Trigonal InAlTe3 from first principles

InAlTe3 was modelled from InAlS3 (R32; itself made from In2S3 by substitution) by replacing S by Te.

We optimised the atoms and lattice with plane-wave r2SCAN in our DFT code, keeping the symmetry. We then ran TASK (VASP) on the result. For comparison we relaxed it with PBEsol (our DFT code) and the machine-learned potential PET-OMAD-S.

Computing times, on virtual CPUs of a shared AMD EPYC server
Method | k-points | One run
r2SCAN (our DFT code) | 6×6×6 | 2.1 min on 1 CPU
r2SCAN (VASP) | 6×6×6 | not given
PBEsol (our DFT code) | 6×6×6 | 69 s on 1 CPU
TPSS (VASP) | 6×6×6 | not given
TASK (VASP) | 6×6×6 | not given
HSE06 (VASP) | 6×6×6 | not given
PET-OMAD-S | n/a | under 1 s on 1 CPU
One run is the wall time to compute the 10-atom cell from scratch, at fixed geometry with those k-points, plus any analysis of its bands, orbitals and charges, which differs between methods. HSE06 (VASP) takes its exact exchange from every second k-point along each axis.

Spin-orbit coupling is left out of the properties listed below, though the crystal holds Te. TASK is a meta-GGA for band gaps, whose exchange depends strongly on the kinetic energy density, with LDA correlation. The density of states is a broadened average over interpolated bands, and can be 20% or more from the value at the Fermi level itself.

Property | Method and value
Band gap (eV) | r2SCAN gives 0.00, PBEsol gives 0.00, TASK gives 0.23
Formation energy (eV/atom) | r2SCAN gives −0.376, PBEsol gives −0.268, PET-OMAD-S gives −0.261
Volume per atom (Å³) | r2SCAN gives 29.85, PBEsol gives 29.14, PET-OMAD-S gives 29.16
Bulk modulus (GPa) | PBEsol gives 53, PET-OMAD-S gives 52
Density of states at E_F (states/eV per atom) | r2SCAN gives 0.09, PBEsol gives 0.09
Shear modulus (GPa) | PBEsol gives 15, PET-OMAD-S gives 14

It has no band gap in r2SCAN, and the states at the Fermi level are mainly Te p. It has none in HSE06 either.

At 0 K, PBEsol finds no imaginary vibration at the zone centre.

data_InAlTe3
_symmetry_space_group_name_H-M 'R32'
_symmetry_Int_Tables_number 155
_cell_length_a 7.266
_cell_length_b 7.266
_cell_length_c 19.587
_cell_angle_alpha 90
_cell_angle_beta 90
_cell_angle_gamma 120
loop_
_atom_site_label
_atom_site_fract_x
_atom_site_fract_y
_atom_site_fract_z
Al1 0 0 0.3995
Te1 0 0.7141 0.5
Te2 0 0.3198 0
In1 0 0 0.1008